Crystal record: Ca6Se5 (C2/m)

Ca6Se5 was derived from Ca6S5 (C2/m) by replacing S by Se.

We optimised the atoms and lattice with plane-wave HSE06 in our DFT code, keeping the symmetry. For comparison we relaxed it with r2SCAN (our DFT code) and the machine-learned potential MACE-MPA-0+D3(BJ).

Computing times, on virtual CPUs of a shared AMD EPYC server
Method | k-points | One run
HSE06 (our DFT code) | 3×3×3 | 61 s on 2 CPUs
r2SCAN (our DFT code) | 5×5×4 | 1.9 min on 1 CPU
SCAN0 (VASP) | 3×3×2 | not given
MACE-MPA-0+D3(BJ) | n/a | under 1 s on 1 CPU
One run is the wall time to compute the 11-atom cell from scratch, at fixed geometry with those k-points, plus any analysis of its bands, orbitals and charges, which differs between methods. Semilocal runs correct the energies, forces and stresses of HSE06 (our DFT code) for a coarse k-mesh, and a single run's time leaves them out.

Property | HSE06 | r2SCAN | MACE-MPA-0+D3(BJ)
Band gap (eV) | 0.93 | 0.54 | n/a
Formation energy (eV/atom) | −1.967 | −2.066 | −1.867
Volume per atom (Å³) | 28.11 | 28.02 | 27.05
Bulk modulus (GPa) | n/a | n/a | 46
Shear modulus (GPa) | n/a | n/a | 30
Debye temperature from elasticity (K) | n/a | n/a | 317

In HSE06 the gap is indirect. SCAN0 typically makes a semiconductor's gap 0.7 eV too wide. The hybrid SCAN0 in the program VASP disagrees on the band gap, giving 1.77 eV. Local-orbital LDA in the program CP2K disagrees on the band gap, giving 0.12 eV. r2SCAN+D4 in our DFT code has no result, as its dispersion term jumps near this geometry. mTASK in the program VASP has no result, as it failed a test of convergence.

At 0 K, HSE06 finds no imaginary vibration at the zone centre.

data_Ca6Se5
_symmetry_space_group_name_H-M 'C2/m'
_symmetry_Int_Tables_number 12
_cell_length_a 7.235
_cell_length_b 12.531
_cell_length_c 7.236
_cell_angle_alpha 90
_cell_angle_beta 109.49
_cell_angle_gamma 90
loop_
_atom_site_label
_atom_site_fract_x
_atom_site_fract_y
_atom_site_fract_z
Se1 0 0 0
Se2 0 0.3325 0
Se3 0 0.1666 0.5
Ca1 0.7464 0 0.252
Ca2 0.2529 0.1645 0.2523

Ca has 5 Se at 2.95 to 2.99 Å.